Crystal record: SrRh2SiAs (I4mm)

This crystal was modelled from SrPd2SiAs (I4mm) by replacing Pd by Rh.

r2SCAN: meta-GGA DFT, gave the structure
HSE06: hybrid DFT, relaxed for itself

Computing times, on virtual CPUs of a shared AMD EPYC server
Method | k-points | One run
r2SCAN | 8×8×8 | 44 s on 1 CPU
r2SCAN+rVV10 | 8×8×8 | 32 s on 1 CPU
HSE06 | 7×7×7 | 42 s on 4 CPUs
HSE12s | 7×7×7 | 46 s on 4 CPUs
PBEsol+DMFT (w2dynamics) | 10×10×10 | not given
One run is the wall time to compute the 5-atom cell from scratch, at fixed geometry with those k-points, plus any analysis of its bands, orbitals and charges, which differs between methods. DMFT's k-points and times are for primitive cells, which can have fewer atoms, and one run covers its bands and all the iterations of its loop.

The plasma energy is the unscreened one, from the bands' slopes on the Fermi surface, which was sampled on a fine grid of its own, and not on the k-mesh. It is not the plasmon's energy, which is shifted by transitions between bands. Among metals that have been measured, Drude fits to optical data mostly come within 10% of such values for simple and noble metals. They are up to about 40% lower for transition metals and their compounds, and lower still for strongly correlated ones. The mean over directions is a root mean square. The resistivity is only the part that phonons cause in a perfect, ordered crystal, by the Boltzmann equation with harmonic phonons and no thermal expansion. In tests, half of 74 compounds measured 1.1 to 2 times r2SCAN's value, or 1.2 to 2.1 times PBEsol's, in part from their defects. A quarter measured more, carbides often several times as much, and a few about a third less than was computed. The mean over directions is the inverse of the mean conductivity, and is near a polycrystal's value. HSE06 tends to make a metal's bands too wide and its moments too large, so a GGA is often nearer to measurement.

data_SrRh2SiAs
_symmetry_space_group_name_H-M 'I4mm'
_symmetry_Int_Tables_number 107
_cell_length_a 4.129
_cell_length_b 4.129
_cell_length_c 10.848
_cell_angle_alpha 90
_cell_angle_beta 90
_cell_angle_gamma 90
loop_
_atom_site_label
_atom_site_fract_x
_atom_site_fract_y
_atom_site_fract_z
Si1 0 0 0.358
As1 0 0 0.624
Sr1 0 0 0.9992
Rh1 0 0.5 0.2529

Property | Method and value
Formation energy (eV/atom) | r2SCAN gives −0.948, HSE06 gives −1.029
Volume per atom (Å³) | r2SCAN gives 18.50, HSE06 gives 18.13
Resistivity from phonons at 300 K (mean over directions), in μΩ cm | r2SCAN gives 49.6
Drude plasma energy (mean over directions), in eV | r2SCAN gives 3.43

It has no band gap in r2SCAN. It has none in HSE06 or HSE12s either. PBEsol in a DFT program disagrees on the resistivity from phonons at 300 K (mean over directions), giving 34.8 μΩ cm. Dynamical mean-field theory (PBEsol+DMFT in w2dynamics; U = 4.5 eV and J = 0.67 eV on Rh d; a static U of 2 eV on As p) describes the paramagnet at 600 K. Such results depend on U and J, and some true Mott insulators stay metals. The paramagnet is a Fermi liquid. It has a mass enhancement of 1.1 and no large unscreened d moment.

At 0 K, r2SCAN finds no imaginary vibration in a supercell of 135 atoms.